Computed properties of Nb6AlIr (Pm-3)

This crystal was built from Nb3Ir (Pm-3n) by replacing 50% of the Ir by Al in an ordered pattern.

Method
The geometry is from PBEsol (our DFT code, 420 eV cutoff) under symmetry constraints. Values from the machine-learned potential PET-OMat-S, r2SCAN (our DFT code) and PW91 (VASP) follow a separate relaxation.

Computing times, on virtual CPUs of a shared Intel Xeon (Granite Rapids) server
Method | k-points | One run
PBEsol (our DFT code) | 7×7×7 | 30 s on 1 CPU
PW91 (VASP) | 7×7×7 | not given
r2SCAN (our DFT code) | 7×7×7 | 20 s on 1 CPU
PET-OMat-S | n/a | under 1 s on 1 CPU
One run is the wall time to compute the 8-atom cell from scratch, at fixed geometry with those k-points, plus any analysis of its bands, orbitals and charges, which differs between methods.

The density of states is a broadened average over interpolated bands, and can be 20% or more from the value at the Fermi level itself.

Structure
The crystal is cubic (Pm-3). Its primitive cell in JSON:
{"lattice_angstrom": [[5.1228, 0.0, 0.0], [0.0, 5.1228, 0.0], [0.0, 0.0, 5.1228]], "species": ["Nb", "Nb", "Nb", "Nb", "Nb", "Nb", "Al", "Ir"], "fractional": [[0.5, 0.2462, 0.0], [0.5, 0.7538, 0.0], [0.2462, 0.0, 0.5], [0.7538, 0.0, 0.5], [0.0, 0.5, 0.2462], [0.0, 0.5, 0.7538], [0.5, 0.5, 0.5], [0.0, 0.0, 0.0]]}

Properties
Property | PBEsol | PET-OMat-S | r2SCAN | PW91
Formation energy (eV/atom) | −0.336 | −0.324 | −0.384 | −0.326
Volume per atom (Å³) | 16.80 | 17.50 | 17.18 | 17.55
Bulk modulus (GPa) | 204 | 177 | 200 | 192
Density of states within 0.4 eV of E_F (states/eV per atom) | 0.90 | n/a | 0.83 | 0.93
Shear modulus (GPa) | 95 | 78 | 95 | 87
Debye temperature from elasticity (K) | 409 | 373 | 411 | 394

It has no band gap in PBEsol, and the states at the Fermi level are mainly Nb d.

Stability
At 0 K, PBEsol finds no imaginary vibration at the zone centre. Its PBEsol energy of mixing from Nb3Ir and Nb3Al in the Pm-3n structure is −30 meV/atom.